Crystal record: Mn2Fe3 (C2/m)

The starting structure is that of Fe (Im-3m), with 2/5 of the Fe replaced by Mn in one ordered arrangement.

We optimised the atoms and lattice with plane-wave PBE in VASP, keeping the symmetry. We then ran r2SCAN (VASP) on the result. For comparison we relaxed it with the machine-learned potential MACE-MPA-0.

Computing times, on virtual CPUs of a shared server
Method | k-points | One run
PBE (VASP) | 9×9×14 | 2.5 min on 12 CPUs
r2SCAN (VASP) | 9×9×14 | 17 min on 8 CPUs
MACE-MPA-0 | n/a | under 1 s on 1 CPU
One run is the wall time to compute the 5-atom cell from scratch, at fixed geometry with those k-points, plus any analysis of its bands, orbitals and charges, which differs between methods.

The density of states is a broadened average over interpolated bands, and can be 20% or more from the value at the Fermi level itself. The formation energy's elemental references include antiferromagnetic fcc Mn. Bulk Mn2Fe3 was computed with parallel spins. At its relaxed geometry under PBE, one antiparallel start ends about 265 meV per magnetic atom higher, and no other order was tried.

data_Mn2Fe3
_symmetry_space_group_name_H-M 'C2/m'
_symmetry_Int_Tables_number 12
_cell_length_a 11.631
_cell_length_b 4.015
_cell_length_c 2.419
_cell_angle_alpha 90
_cell_angle_beta 98.11
_cell_angle_gamma 90
loop_
_atom_site_label
_atom_site_fract_x
_atom_site_fract_y
_atom_site_fract_z
Mn1 0.4017 0 0.5944
Fe1 0 0 0
Fe2 0.7997 0 0.1955

Formation energy (eV/atom): PBE gives 0.082, MACE-MPA-0 gives 0.060
Spin moment per atom (μB): PBE gives 1.66, r2SCAN gives 1.79
Volume per atom (Å³): PBE gives 11.18, MACE-MPA-0 gives 11.03
Bulk modulus (GPa): MACE-MPA-0 gives 103
Density of states at E_F (states/eV per atom): PBE gives 1.44, r2SCAN gives 0.90

It has no band gap in PBE, and the states at the Fermi level are mainly Mn d and Fe d. The force field MEAM disagrees on the bulk modulus, giving 150 GPa.

At 0 K, MACE-MPA-0 finds no imaginary vibration in a supercell of 80 atoms. In PBE it is unstable against its elements.